Relaxed structures: RuO2

In RuO2, one O atom in 16 was replaced by N, F or Cl. All runs used one cell of 24 atoms, in which the atoms and the lattice relaxed.

N substituting for O in RuO2 (P42/mnm), 1 in 16, relaxed in PBEsol (VASP):
{"group": "Imm2", "cell": {"a": 6.353, "b": 12.242, "c": 6.369}, "sites": [["N", "2a", 0, 0, 0.2056], ["O", "2a", 0, 0, 0.7952], ["O", "2b", 0, 0.5, 0.1956], ["O", "2b", 0, 0.5, 0.8072], ["O", "4d", 0, 0.2475, 0.1923], ["O", "4d", 0, 0.2511, 0.8077], ["O", "8e", 0.1929, 0.3757, 0.4994], ["O", "8e", 0.1969, 0.1263, 0.5009], ["Ru", "2a", 0, 0, 0.4881], ["Ru", "2b", 0, 0.5, 0.5006], ["Ru", "4d", 0, 0.1164, 0.0013], ["Ru", "4d", 0, 0.2493, 0.5006], ["Ru", "4d", 0, 0.3738, 0.0014]]}

Cl substituting for O in RuO2 (P42/mnm), 1 in 16, relaxed in PBEsol (VASP):
{"group": "Imm2", "cell": {"a": 6.306, "b": 12.472, "c": 6.519}, "sites": [["Cl", "2a", 0, 0, 0.2064], ["O", "2a", 0, 0, 0.8247], ["O", "2b", 0, 0.5, 0.1877], ["O", "2b", 0, 0.5, 0.8014], ["O", "4d", 0, 0.2534, 0.1924], ["O", "4d", 0, 0.2568, 0.7941], ["O", "8e", 0.192, 0.3738, 0.4896], ["O", "8e", 0.194, 0.1255, 0.5127], ["Ru", "2a", 0, 0, 0.5432], ["Ru", "2b", 0, 0.5, 0.4916], ["Ru", "4d", 0, 0.1357, 0.99], ["Ru", "4d", 0, 0.2502, 0.4959], ["Ru", "4d", 0, 0.3769, 0.9956]]}
